Relaxed structures: Ca

In pure Ca, a fraction x of the Ca atoms was replaced by Li. Every composition used one cell of 4 atoms, and the atoms and the lattice relaxed.

LiCa3 (Pm-3m), relaxed in PBE (Quantum ESPRESSO):
{"group": "Pm-3m", "cell": {"a": 5.316}, "sites": [["Ca", "3c", 0, 0.5, 0.5], ["Li", "1a", 0, 0, 0]]}

LiCa (P4/mmm), relaxed in PBE (Quantum ESPRESSO):
{"group": "P4/mmm", "cell": {"a": 3.971, "c": 3.976}, "sites": [["Ca", "1d", 0.5, 0.5, 0.5], ["Li", "1a", 0, 0, 0]]}

Li3Ca (Pm-3m), relaxed in PBE (Quantum ESPRESSO):
{"group": "Pm-3m", "cell": {"a": 4.765}, "sites": [["Ca", "1b", 0.5, 0.5, 0.5], ["Li", "3d", 0, 0, 0.5]]}
